Relaxed structures: TiCu2Al

Superlattices of TiCu2Al and NbCu2Al were built with (001) interfaces. Each has n planes of Ti and then n of Nb, and n was varied. Each stands free: its atoms and lattice relaxed, so the two kinds of layer share one in-plane lattice. The two pure crystals are given unstrained, in the same structure.

TiCu2Al (P4/mmm), spin-polarized, relaxed in r2SCAN (VASP):
{"group": "P4/mmm", "cell": {"a": 2.867, "c": 6.606}, "sites": [["Al", "1b", 0, 0, 0.5], ["Cu", "2h", 0.5, 0.5, 0.2715], ["Ti", "1a", 0, 0, 0]]}

TiCu2Al (P4/mmm), spin-polarized, relaxed in PBEsol (VASP):
{"group": "P4/mmm", "cell": {"a": 2.852, "c": 6.577}, "sites": [["Al", "1b", 0, 0, 0.5], ["Cu", "2h", 0.5, 0.5, 0.267], ["Ti", "1a", 0, 0, 0]]}

TiNbCu4Al2 (P4/mmm), 1 + 1 superlattice, spin-polarized, relaxed in r2SCAN (VASP):
{"group": "P4/mmm", "cell": {"a": 2.856, "c": 13.422}, "sites": [["Al", "2g", 0, 0, 0.2527], ["Cu", "2h", 0.5, 0.5, 0.1406], ["Cu", "2h", 0.5, 0.5, 0.3653], ["Nb", "1a", 0, 0, 0], ["Ti", "1b", 0, 0, 0.5]]}

TiNbCu4Al2 (P4/mmm), 1 + 1 superlattice, spin-polarized, relaxed in PBEsol (VASP):
{"group": "P4/mmm", "cell": {"a": 2.842, "c": 13.38}, "sites": [["Al", "2g", 0, 0, 0.2534], ["Cu", "2h", 0.5, 0.5, 0.1396], ["Cu", "2h", 0.5, 0.5, 0.3679], ["Nb", "1a", 0, 0, 0], ["Ti", "1b", 0, 0, 0.5]]}

TiNbCu4Al2 (P4/mmm), 2 + 2 superlattice, spin-polarized, relaxed in r2SCAN (VASP):
{"group": "P4/mmm", "cell": {"a": 2.842, "c": 27.101}, "sites": [["Al", "1a", 0, 0, 0], ["Al", "1b", 0, 0, 0.5], ["Al", "2g", 0, 0, 0.253], ["Cu", "2h", 0.5, 0.5, 0.0562], ["Cu", "2h", 0.5, 0.5, 0.1968], ["Cu", "2h", 0.5, 0.5, 0.3094], ["Cu", "2h", 0.5, 0.5, 0.4433], ["Nb", "2g", 0, 0, 0.1267], ["Ti", "2g", 0, 0, 0.3763]]}

TiNbCu4Al2 (P4/mmm), 2 + 2 superlattice, spin-polarized, relaxed in PBEsol (VASP):
{"group": "P4/mmm", "cell": {"a": 2.817, "c": 27.228}, "sites": [["Al", "1a", 0, 0, 0], ["Al", "1b", 0, 0, 0.5], ["Al", "2g", 0, 0, 0.2534], ["Cu", "2h", 0.5, 0.5, 0.057], ["Cu", "2h", 0.5, 0.5, 0.1961], ["Cu", "2h", 0.5, 0.5, 0.3107], ["Cu", "2h", 0.5, 0.5, 0.4422], ["Nb", "2g", 0, 0, 0.1266], ["Ti", "2g", 0, 0, 0.3767]]}

NbCu2Al (P4/mmm), relaxed in r2SCAN (VASP):
{"group": "P4/mmm", "cell": {"a": 2.837, "c": 6.858}, "sites": [["Al", "1b", 0, 0, 0.5], ["Cu", "2h", 0.5, 0.5, 0.2788], ["Nb", "1a", 0, 0, 0]]}

NbCu2Al (P4/mmm), relaxed in PBEsol (VASP):
{"group": "P4/mmm", "cell": {"a": 2.819, "c": 6.87}, "sites": [["Al", "1b", 0, 0, 0.5], ["Cu", "2h", 0.5, 0.5, 0.2761], ["Nb", "1a", 0, 0, 0]]}
